Relaxed structures: Ga5Al2P3Sb4

In Ga5Al2P3Sb4, one Sb atom in 12 (site 2 of 4) was replaced by Ge or Bi. All runs used one cell of 42 atoms, in which the atoms and the lattice relaxed.

Ga5Al2P3Sb4 (Cm), relaxed in r2SCAN (our DFT code):
{"group": "Cm", "cell": {"a": 7.174, "b": 4.142, "c": 23.814, "beta": 95.77}, "sites": [["Al", "2a", 0.3619, 0.5, 0.5857], ["Al", "2a", 0.4989, 0.5, 0.9966], ["Ga", "2a", 0.0716, 0.5, 0.7149], ["Ga", "2a", 0.144, 0, 0.4318], ["Ga", "2a", 0.2086, 0.5, 0.1258], ["Ga", "2a", 0.2894, 0, 0.8681], ["Ga", "2a", 0.4263, 0, 0.2791], ["P", "2a", 0.0323, 0, 0.0967], ["P", "2a", 0.3227, 0, 0.9682], ["P", "2a", 0.3951, 0.5, 0.6855], ["Sb", "2a", 0.1089, 0.5, 0.8266], ["Sb", "2a", 0.181, 0, 0.5428], ["Sb", "2a", 0.2458, 0.5, 0.2379], ["Sb", "2a", 0.4635, 0, 0.3903]]}

Ga5Al2P3Sb4 (Cm), relaxed in PBEsol (our DFT code):
{"group": "Cm", "cell": {"a": 7.149, "b": 4.128, "c": 23.747, "beta": 95.77}, "sites": [["Al", "2a", 0.3622, 0.5, 0.5864], ["Al", "2a", 0.4988, 0.5, 0.9965], ["Ga", "2a", 0.0715, 0.5, 0.7148], ["Ga", "2a", 0.1441, 0, 0.432], ["Ga", "2a", 0.2084, 0.5, 0.1249], ["Ga", "2a", 0.2895, 0, 0.8684], ["Ga", "2a", 0.4261, 0, 0.2788], ["P", "2a", 0.0324, 0, 0.0969], ["P", "2a", 0.3228, 0, 0.9684], ["P", "2a", 0.3953, 0.5, 0.6863], ["Sb", "2a", 0.1089, 0.5, 0.8266], ["Sb", "2a", 0.181, 0, 0.5428], ["Sb", "2a", 0.2455, 0.5, 0.2372], ["Sb", "2a", 0.4634, 0, 0.3899]]}

Ga5Al2P3Sb4 (Cm), relaxed in r2SCAN+SOC (our DFT code):
{"group": "Cm", "cell": {"a": 7.173, "b": 4.141, "c": 23.814, "beta": 95.77}, "sites": [["Al", "2a", 0.3619, 0.5, 0.5857], ["Al", "2a", 0.4989, 0.5, 0.9966], ["Ga", "2a", 0.0716, 0.5, 0.7149], ["Ga", "2a", 0.144, 0, 0.4319], ["Ga", "2a", 0.2086, 0.5, 0.1258], ["Ga", "2a", 0.2894, 0, 0.8681], ["Ga", "2a", 0.4263, 0, 0.2791], ["P", "2a", 0.0323, 0, 0.0967], ["P", "2a", 0.3227, 0, 0.9682], ["P", "2a", 0.3951, 0.5, 0.6855], ["Sb", "2a", 0.1089, 0.5, 0.8266], ["Sb", "2a", 0.181, 0, 0.5428], ["Sb", "2a", 0.2459, 0.5, 0.2379], ["Sb", "2a", 0.4635, 0, 0.3903]]}

Ga5Al2P3Sb4 (Cm), relaxed in HSE06 (our DFT code):
{"group": "Cm", "cell": {"a": 7.174, "b": 4.142, "c": 23.812, "beta": 95.77}, "sites": [["Al", "2a", 0.3615, 0.5, 0.5846], ["Al", "2a", 0.4989, 0.5, 0.9965], ["Ga", "2a", 0.0717, 0.5, 0.715], ["Ga", "2a", 0.1438, 0, 0.4313], ["Ga", "2a", 0.2091, 0.5, 0.127], ["Ga", "2a", 0.2893, 0, 0.868], ["Ga", "2a", 0.4265, 0, 0.2795], ["P", "2a", 0.0323, 0, 0.0966], ["P", "2a", 0.3227, 0, 0.9682], ["P", "2a", 0.3949, 0.5, 0.6848], ["Sb", "2a", 0.1089, 0.5, 0.8267], ["Sb", "2a", 0.1808, 0, 0.5427], ["Sb", "2a", 0.2462, 0.5, 0.2385], ["Sb", "2a", 0.4635, 0, 0.3907]]}

Ga5Al2P3Sb4 (Cm), relaxed in HISS+SOC (our DFT code):
{"group": "Cm", "cell": {"a": 7.132, "b": 4.118, "c": 23.681, "beta": 95.76}, "sites": [["Al", "2a", 0.0011, 0, 0.0033], ["Al", "2a", 0.1385, 0, 0.4153], ["Ga", "2a", 0.0735, 0.5, 0.7206], ["Ga", "2a", 0.2107, 0.5, 0.1321], ["Ga", "2a", 0.2909, 0, 0.8729], ["Ga", "2a", 0.3563, 0.5, 0.5688], ["Ga", "2a", 0.4283, 0, 0.285], ["P", "2a", 0.105, 0, 0.315], ["P", "2a", 0.1773, 0.5, 0.0321], ["P", "2a", 0.4677, 0.5, 0.903], ["Sb", "2a", 0.0365, 0.5, 0.6095], ["Sb", "2a", 0.2538, 0, 0.7614], ["Sb", "2a", 0.3193, 0.5, 0.4576], ["Sb", "2a", 0.3912, 0, 0.1734]]}

Ga5Al2P3Sb4 (Cm), relaxed in LDA (CP2K):
{"group": "Cm", "cell": {"a": 7.096, "b": 4.097, "c": 23.543, "beta": 95.77}, "sites": [["Al", "2a", 0.0012, 0, 0.0033], ["Al", "2a", 0.138, 0, 0.4141], ["Ga", "2a", 0.0736, 0.5, 0.721], ["Ga", "2a", 0.2108, 0.5, 0.132], ["Ga", "2a", 0.2915, 0, 0.8746], ["Ga", "2a", 0.3556, 0.5, 0.568], ["Ga", "2a", 0.4287, 0, 0.2853], ["P", "2a", 0.105, 0, 0.3142], ["P", "2a", 0.1773, 0.5, 0.0317], ["P", "2a", 0.4676, 0.5, 0.9029], ["Sb", "2a", 0.0363, 0.5, 0.6098], ["Sb", "2a", 0.2541, 0, 0.7624], ["Sb", "2a", 0.319, 0.5, 0.457], ["Sb", "2a", 0.3913, 0, 0.1736]]}

Ge substituting for Sb (site 2 of 4) in Ga5Al2P3Sb4 (Cm), 1 in 12, relaxed in r2SCAN (our DFT code):
42
Lattice="6.1667 -3.5603 -0.0004 6.168 3.5627 -0.0002 -2.0569 1.1875 23.694" pbc="T T T"
P 0.001 0 2.294
P 4.112 0 2.289
P 8.223 0.002 2.289
Ga 4.109 -2.373 2.999
Ga 2.058 1.189 2.999
Ga 6.168 1.186 2.999
Sb 4.105 -2.37 5.649
Sb 2.061 1.191 5.649
Sb 6.167 1.183 5.649
Ga 2.046 -1.182 6.653
Ga 6.166 -1.194 6.654
Ga 4.118 2.38 6.654
Sb 2.015 -1.163 9.277
Sb 6.167 -1.233 9.277
Sb 4.153 2.399 9.277
Ga 4.111 0.001 10.254
Ga 8.222 0.002 10.254
Ga -0.001 0.001 10.468
Ge 0.001 0 12.879
Sb 4.112 0 12.862
Sb 8.224 0.002 12.862
Al 4.23 -2.442 13.816
Al 1.935 1.12 13.816
Al 6.166 1.327 13.816
P 4.113 -2.375 16.193
P 2.052 1.186 16.193
P 6.167 1.192 16.193
Ga 2.052 -1.185 16.896
Ga 6.166 -1.188 16.896
Ga 4.113 2.377 16.897
Sb 2.057 -1.187 19.552
Sb 6.167 -1.183 19.552
Sb 4.109 2.374 19.552
Ga -0.002 0.001 20.559
Ga 4.11 0.001 20.564
Ga 8.222 0.003 20.564
P -0.001 0.001 22.928
P 4.11 0.001 22.931
P 8.222 0.002 22.931
Al 4.11 -2.373 23.613
Al 2.054 1.188 23.611
Al 6.166 1.19 23.61

Ge substituting for Sb (site 2 of 4) in Ga5Al2P3Sb4 (Cm), 1 in 12, relaxed in PBEsol (our DFT code):
42
Lattice="6.1489 -3.5501 -0.0004 6.1492 3.5505 -0.0002 -2.0508 1.184 23.6345" pbc="T T T"
P 0.001 -0.001 2.294
P 4.1 0 2.288
P 8.199 0 2.288
Ga 4.098 -2.366 2.974
Ga 2.052 1.185 2.974
Ga 6.149 1.181 2.974
Sb 4.094 -2.363 5.62
Sb 2.054 1.187 5.621
Sb 6.148 1.178 5.62
Ga 2.042 -1.179 6.633
Ga 6.148 -1.191 6.634
Ga 4.106 2.372 6.634
Sb 2.007 -1.159 9.248
Sb 6.149 -1.233 9.248
Sb 4.143 2.392 9.249
Ga 4.099 0 10.23
Ga 8.199 0 10.23
Ga 0 0 10.442
Ge 0 0 12.847
Sb 4.099 0 12.834
Sb 8.199 0.001 12.833
Al 4.218 -2.435 13.793
Al 1.93 1.116 13.793
Al 6.148 1.321 13.793
P 4.1 -2.367 16.165
P 2.047 1.183 16.165
P 6.148 1.186 16.165
Ga 2.046 -1.181 16.848
Ga 6.148 -1.186 16.848
Ga 4.101 2.369 16.848
Sb 2.05 -1.184 19.499
Sb 6.148 -1.18 19.499
Sb 4.096 2.366 19.499
Ga -0.002 0.001 20.515
Ga 4.098 0 20.521
Ga 8.198 0.001 20.521
P -0.002 0.001 22.878
P 4.098 0 22.882
P 8.198 0.001 22.882
Al 4.099 -2.366 23.557
Al 2.048 1.184 23.553
Al 6.148 1.185 23.553

Ge substituting for Sb (site 2 of 4) in Ga5Al2P3Sb4 (Cm), 1 in 12, relaxed in r2SCAN+SOC (our DFT code):
42
Lattice="6.1655 -3.5596 -0.0001 6.1664 3.5612 -0.0001 -2.0555 1.1867 23.6989" pbc="T T T"
P 0.001 0 2.296
P 4.111 0 2.291
P 8.222 0.001 2.291
Ga 4.109 -2.372 3.001
Ga 2.057 1.188 3.001
Ga 6.166 1.185 3.001
Sb 4.105 -2.37 5.651
Sb 2.06 1.19 5.651
Sb 6.165 1.182 5.651
Ga 2.047 -1.182 6.66
Ga 6.165 -1.194 6.66
Ga 4.117 2.379 6.66
Sb 2.015 -1.163 9.282
Sb 6.166 -1.233 9.282
Sb 4.151 2.398 9.282
Ga 4.109 0.001 10.255
Ga 8.22 0.002 10.255
Ga -0.001 0.001 10.47
Ge 0.002 -0.001 12.883
Sb 4.111 0 12.865
Sb 8.222 0.001 12.865
Al 4.23 -2.442 13.814
Al 1.935 1.119 13.814
Al 6.165 1.326 13.814
P 4.113 -2.375 16.194
P 2.053 1.186 16.194
P 6.166 1.191 16.193
Ga 2.053 -1.185 16.894
Ga 6.166 -1.188 16.895
Ga 4.113 2.375 16.895
Sb 2.057 -1.188 19.553
Sb 6.166 -1.184 19.554
Sb 4.109 2.373 19.554
Ga -0.001 0 20.566
Ga 4.11 0 20.571
Ga 8.221 0.001 20.571
P 0 0 22.934
P 4.11 0 22.938
P 8.221 0.001 22.938
Al 4.111 -2.373 23.621
Al 2.055 1.187 23.618
Al 6.166 1.188 23.618

Ge substituting for Sb (site 2 of 4) in Ga5Al2P3Sb4 (Cm), 1 in 12, relaxed in HSE06 (our DFT code):
42
Lattice="6.1712 -3.5629 -0.0001 6.1711 3.5628 0 -2.0572 1.1877 23.7226" pbc="T T T"
P 0 0 2.292
P 4.114 0 2.288
P 8.228 0 2.288
Ga 4.113 -2.374 2.997
Ga 2.059 1.189 2.997
Ga 6.171 1.185 2.997
Sb 4.109 -2.372 5.651
Sb 2.062 1.191 5.651
Sb 6.171 1.182 5.651
Ga 2.05 -1.183 6.659
Ga 6.171 -1.196 6.659
Ga 4.122 2.379 6.659
Sb 2.017 -1.165 9.285
Sb 6.171 -1.233 9.285
Sb 4.153 2.398 9.285
Ga 4.114 0 10.27
Ga 8.228 0 10.27
Ga 0 0 10.474
Ge 0 0 12.896
Sb 4.114 0 12.883
Sb 8.228 0 12.883
Al 4.23 -2.442 13.843
Al 1.941 1.12 13.843
Al 6.171 1.322 13.843
P 4.116 -2.376 16.219
P 2.055 1.187 16.218
P 6.171 1.19 16.218
Ga 2.055 -1.186 16.921
Ga 6.171 -1.191 16.921
Ga 4.117 2.377 16.921
Sb 2.059 -1.189 19.578
Sb 6.171 -1.185 19.578
Sb 4.112 2.374 19.578
Ga -0.001 0 20.582
Ga 4.114 0 20.587
Ga 8.228 0 20.587
P 0 0 22.957
P 4.114 0 22.96
P 8.228 0 22.96
Al 4.114 -2.375 23.639
Al 2.057 1.187 23.637
Al 6.171 1.188 23.637

Ge substituting for Sb (site 2 of 4) in Ga5Al2P3Sb4 (Cm), 1 in 12, relaxed in LDA (CP2K):
42
Lattice="6.1036 -3.5239 -0.0002 6.1037 3.524 -0.0001 -2.0351 1.175 23.4304" pbc="T T T"
P 0.001 -0.001 2.278
P 4.07 -0.001 2.273
P 8.139 0 2.273
Ga 4.068 -2.349 2.96
Ga 2.037 1.176 2.96
Ga 6.104 1.172 2.96
Sb 4.065 -2.347 5.583
Sb 2.039 1.177 5.583
Sb 6.104 1.169 5.583
Ga 2.028 -1.171 6.58
Ga 6.104 -1.182 6.58
Ga 4.076 2.353 6.58
Sb 1.994 -1.151 9.175
Sb 6.104 -1.222 9.175
Sb 4.111 2.373 9.175
Ga 4.069 0 10.144
Ga 8.139 0 10.144
Ga 0 0 10.351
Ge 0 0 12.736
Sb 4.069 0 12.727
Sb 8.138 0 12.727
Al 4.188 -2.418 13.66
Al 1.915 1.106 13.66
Al 6.103 1.312 13.66
P 4.07 -2.35 16.014
P 2.031 1.174 16.014
P 6.102 1.178 16.014
Ga 2.031 -1.173 16.699
Ga 6.103 -1.176 16.699
Ga 4.07 2.351 16.699
Sb 2.035 -1.175 19.326
Sb 6.102 -1.171 19.326
Sb 4.066 2.349 19.326
Ga -0.002 0.001 20.33
Ga 4.067 0.001 20.336
Ga 8.137 0.001 20.335
P -0.001 0.001 22.679
P 4.068 0 22.683
P 8.138 0.001 22.683
Al 4.069 -2.349 23.357
Al 2.033 1.175 23.353
Al 6.103 1.176 23.353

Bi substituting for Sb (site 2 of 4) in Ga5Al2P3Sb4 (Cm), 1 in 12, relaxed in r2SCAN (our DFT code):
42
Lattice="6.221 -3.5917 -0.0002 6.221 3.5917 -0.0001 -2.0742 1.1976 23.7351" pbc="T T T"
P 0 0 2.29
P 4.148 0 2.294
P 8.295 0 2.294
Ga 4.148 -2.395 2.981
Ga 2.072 1.196 2.981
Ga 6.221 1.199 2.981
Sb 4.151 -2.397 5.636
Sb 2.068 1.195 5.636
Sb 6.22 1.203 5.636
Ga 2.08 -1.201 6.608
Ga 6.22 -1.189 6.607
Ga 4.14 2.391 6.607
Sb 2.084 -1.203 9.245
Sb 6.221 -1.185 9.245
Sb 4.137 2.389 9.245
Ga 0 0 10.182
Ga 4.147 0 10.243
Ga 8.295 0 10.243
Bi 0 0 12.874
Sb 4.147 0 12.878
Sb 8.295 0 12.878
Al 4.111 -2.374 13.925
Al 2.11 1.218 13.925
Al 6.221 1.156 13.925
P 4.142 -2.391 16.288
P 2.078 1.2 16.288
P 6.22 1.192 16.288
Ga 2.073 -1.197 16.985
Ga 6.22 -1.197 16.985
Ga 4.147 2.395 16.985
Sb 2.072 -1.196 19.633
Sb 6.221 -1.2 19.633
Sb 4.149 2.396 19.633
Ga 0 0 20.617
Ga 4.147 0 20.611
Ga 8.294 0 20.611
P 0 0 22.986
P 4.147 0.001 22.982
P 8.294 0 22.982
Al 4.146 -2.394 23.655
Al 2.074 1.198 23.657
Al 6.22 1.197 23.657

Bi substituting for Sb (site 2 of 4) in Ga5Al2P3Sb4 (Cm), 1 in 12, relaxed in PBEsol (our DFT code):
42
Lattice="6.2001 -3.5796 -0.0004 6.2001 3.5797 -0.0002 -2.0678 1.1939 23.6689" pbc="T T T"
P 0 0 2.288
P 4.134 0 2.292
P 8.267 0 2.292
Ga 4.134 -2.387 2.951
Ga 2.065 1.192 2.951
Ga 6.2 1.195 2.951
Sb 4.137 -2.388 5.603
Sb 2.06 1.191 5.603
Sb 6.199 1.2 5.603
Ga 2.072 -1.196 6.58
Ga 6.199 -1.185 6.579
Ga 4.125 2.383 6.58
Sb 2.078 -1.2 9.209
Sb 6.2 -1.18 9.209
Sb 4.122 2.38 9.209
Ga 0 0 10.153
Ga 4.134 0 10.217
Ga 8.267 0 10.217
Bi 0 0 12.836
Sb 4.134 0 12.84
Sb 8.267 0 12.84
Al 4.096 -2.365 13.906
Al 6.2 1.15 13.906
Al 2.104 1.215 13.906
P 4.127 -2.383 16.264
P 2.071 1.197 16.264
P 6.199 1.188 16.264
Ga 2.065 -1.192 16.937
Ga 6.199 -1.194 16.937
Ga 4.133 2.388 16.937
Sb 2.064 -1.192 19.578
Sb 6.199 -1.196 19.578
Sb 4.135 2.388 19.578
Ga 0 0 20.567
Ga 4.133 0.001 20.56
Ga 8.266 0 20.56
P -0.001 0.001 22.93
P 4.132 0.001 22.924
P 8.265 0.001 22.924
Al 4.131 -2.385 23.587
Al 2.066 1.194 23.59
Al 6.199 1.193 23.589

Bi substituting for Sb (site 2 of 4) in Ga5Al2P3Sb4 (Cm), 1 in 12, relaxed in r2SCAN+SOC (our DFT code):
42
Lattice="6.2198 -3.591 -0.0002 6.2198 3.591 -0.0001 -2.0739 1.1974 23.7363" pbc="T T T"
P 0 0 2.291
P 4.147 0 2.294
P 8.293 0 2.294
Ga 4.148 -2.395 2.981
Ga 2.072 1.196 2.981
Ga 6.22 1.198 2.981
Sb 4.15 -2.396 5.636
Sb 2.068 1.195 5.636
Sb 6.219 1.202 5.636
Ga 2.079 -1.2 6.607
Ga 6.219 -1.19 6.607
Ga 4.14 2.391 6.607
Sb 2.082 -1.202 9.245
Sb 6.22 -1.187 9.245
Sb 4.138 2.389 9.245
Ga 0 0 10.186
Ga 4.147 0 10.24
Ga 8.293 0 10.239
Bi 0 0 12.88
Sb 4.146 0 12.876
Sb 8.293 0 12.876
Al 4.11 -2.373 13.927
Al 2.11 1.218 13.928
Al 6.22 1.155 13.928
P 4.141 -2.391 16.289
P 2.077 1.2 16.29
P 6.219 1.192 16.29
Ga 2.072 -1.196 16.986
Ga 6.219 -1.197 16.986
Ga 4.146 2.395 16.986
Sb 2.071 -1.196 19.634
Sb 6.219 -1.199 19.633
Sb 4.148 2.396 19.634
Ga 0 0 20.619
Ga 4.146 0 20.612
Ga 8.292 0 20.612
P -0.001 0 22.987
P 4.146 0.001 22.983
P 8.292 0 22.983
Al 4.145 -2.393 23.657
Al 2.073 1.198 23.659
Al 6.219 1.197 23.659

Bi substituting for Sb (site 2 of 4) in Ga5Al2P3Sb4 (Cm), 1 in 12, relaxed in LDA (CP2K):
42
Lattice="6.1526 -3.5522 -0.0004 6.1525 3.5521 -0.0002 -2.0519 1.1847 23.4636" pbc="T T T"
P 0 0 2.272
P 4.102 0 2.275
P 8.204 -0.001 2.275
Ga 4.103 -2.369 2.936
Ga 2.05 1.183 2.936
Ga 6.153 1.185 2.936
Sb 4.107 -2.371 5.564
Sb 2.045 1.181 5.564
Sb 6.152 1.191 5.564
Ga 2.059 -1.189 6.529
Ga 6.153 -1.175 6.529
Ga 4.094 2.364 6.529
Sb 2.062 -1.191 9.137
Sb 6.154 -1.174 9.137
Sb 4.093 2.362 9.137
Ga 0.002 -0.001 10.075
Ga 4.103 -0.001 10.129
Ga 8.205 -0.001 10.129
Bi 0 0 12.733
Sb 4.101 0 12.735
Sb 8.203 0 12.734
Al 4.067 -2.348 13.77
Al 6.152 1.145 13.771
Al 2.085 1.204 13.771
P 4.095 -2.364 16.11
P 2.053 1.188 16.111
P 6.15 1.18 16.111
Ga 2.048 -1.182 16.786
Ga 6.15 -1.184 16.786
Ga 4.1 2.37 16.786
Sb 2.047 -1.182 19.404
Sb 6.151 -1.186 19.404
Sb 4.102 2.371 19.404
Ga -0.002 0.001 20.377
Ga 4.1 0.001 20.371
Ga 8.201 0.001 20.371
P -0.001 0.001 22.727
P 4.1 0.001 22.722
P 8.201 0.001 22.722
Al 4.1 -2.367 23.384
Al 2.05 1.185 23.387
Al 6.151 1.184 23.386
